Relaxed structures: AgBiOCl2

Sheets with different numbers of (010) layers were taken from layered AgBiOCl2, stacked as in the bulk. Each sheet stands free in vacuum, and its atoms and in-plane lattice relaxed.

AgBiOCl2 (Cmcm), relaxed in r2SCAN+D3(BJ) (VASP):
{"group": "Cmcm", "cell": {"a": 3.606, "b": 13.413, "c": 8.643}, "sites": [["Ag", "4a", 0, 0, 0], ["Bi", "4c", 0, 0.3065, 0.75], ["Cl", "8f", 0, 0.356, 0.061], ["O", "4c", 0, 0.1019, 0.25]]}

AgBiOCl2 (Cmcm), relaxed in LDA (SIESTA):
{"group": "Cmcm", "cell": {"a": 3.623, "b": 12.798, "c": 8.498}, "sites": [["Ag", "4a", 0, 0, 0], ["Bi", "4c", 0, 0.3031, 0.75], ["Cl", "8f", 0, 0.3558, 0.067], ["O", "4c", 0, 0.0959, 0.25]]}

A sheet of AgBiOCl2 (Cmcm), 1 layer, unstable to distortion according to a learned potential, relaxed in r2SCAN+D3(BJ) (VASP):
10
Lattice="8.6712 0 0 0 3.5435 0 0 0 18.1982" pbc="T T F"
Bi 6.503 1.772 6.586
Cl 0.427 1.772 7.076
Cl 3.909 1.772 7.076
O 6.503 0 7.804
Ag 0 0 9.099
Ag 4.336 0 9.099
O 2.168 0 10.395
Cl 4.762 1.772 11.123
Cl 8.245 1.772 11.123
Bi 2.168 1.772 11.612

A sheet of AgBiOCl2 (Cmcm), 1 layer, unstable to distortion according to a learned potential, relaxed in rev-vdW-DF2 (VASP):
10
Lattice="8.684 0 0 0 3.5729 0 0 0 18.1982" pbc="T T F"
Bi 6.513 1.786 6.592
Cl 0.439 1.786 7.077
Cl 3.903 1.786 7.077
O 6.513 0 7.831
Ag 0 0 9.099
Ag 4.342 0 9.099
O 2.171 0 10.367
Cl 4.781 1.786 11.121
Cl 8.245 1.786 11.121
Bi 2.171 1.786 11.606

A sheet of AgBiOCl2 (Cmcm), 1 layer, unstable to distortion according to a learned potential, relaxed in LDA (SIESTA):
10
Lattice="8.3737 0 0 0 3.5315 0 0 0 18.1982" pbc="T T F"
Bi 6.28 1.766 6.634
Cl 0.492 1.766 7.15
Cl 3.695 1.766 7.15
O 6.28 0 7.921
Ag 0 0 9.099
Ag 4.187 0 9.099
O 2.093 0 10.277
Cl 4.679 1.766 11.048
Cl 7.882 1.766 11.048
Bi 2.093 1.766 11.564

A sheet of AgBiOCl2 (Cmcm), 2 layers, relaxed in r2SCAN+D3(BJ) (VASP):
20
Lattice="8.6938 0 0 0 3.5711 0 0 0 24.8734" pbc="T T F"
Bi 6.52 1.786 6.837
Cl 0.487 1.786 7.088
Cl 3.86 1.786 7.088
O 6.52 0 8.02
Ag 0.491 0 9.036
Ag 3.856 0 9.036
O 2.173 0 10.687
Cl 4.814 1.786 10.973
Cl 8.227 1.786 10.973
Bi 2.173 1.786 11.945
Bi 6.52 0 12.929
Cl 0.467 0 13.9
Cl 3.88 0 13.9
O 6.52 1.786 14.187
Ag 4.838 1.786 15.838
Ag 8.203 1.786 15.838
O 2.173 1.786 16.854
Cl 4.834 0 17.785
Cl 8.207 0 17.785
Bi 2.173 0 18.037

A sheet of AgBiOCl2 (Cmcm), 2 layers, relaxed in rev-vdW-DF2 (VASP):
20
Lattice="8.7371 0 0 0 3.5993 0 0 0 24.8734" pbc="T T F"
Bi 6.553 1.8 6.892
Cl 0.498 1.8 7.108
Cl 3.87 1.8 7.108
O 6.553 0 8.092
Ag 0.503 0 9.052
Ag 3.865 0 9.052
O 2.184 0 10.693
Cl 4.853 1.8 10.986
Cl 8.252 1.8 10.986
Bi 2.184 1.8 11.976
Bi 6.553 0 12.897
Cl 0.485 0 13.888
Cl 3.884 0 13.888
O 6.553 1.8 14.181
Ag 4.872 1.8 15.821
Ag 8.234 1.8 15.821
O 2.184 1.8 16.781
Cl 4.867 0 17.765
Cl 8.239 0 17.765
Bi 2.184 0 17.981

A sheet of AgBiOCl2 (Cmcm), 2 layers, relaxed in LDA (SIESTA):
20
Lattice="8.5244 0 0 0 3.5799 0 0 0 24.8734" pbc="T T F"
Bi 6.393 1.79 7.077
Cl 0.532 1.79 7.296
Cl 3.731 1.79 7.296
O 6.393 0 8.314
Ag 0.412 0 9.18
Ag 3.85 0 9.18
O 2.131 0 10.683
Cl 4.775 1.79 11.015
Cl 8.012 1.79 11.015
Bi 2.131 1.79 12.005
Bi 6.393 0 12.869
Cl 0.512 0 13.858
Cl 3.75 0 13.858
O 6.393 1.79 14.19
Ag 4.674 1.79 15.694
Ag 8.112 1.79 15.694
O 2.131 1.79 16.559
Cl 4.794 0 17.577
Cl 7.993 0 17.577
Bi 2.131 0 17.796
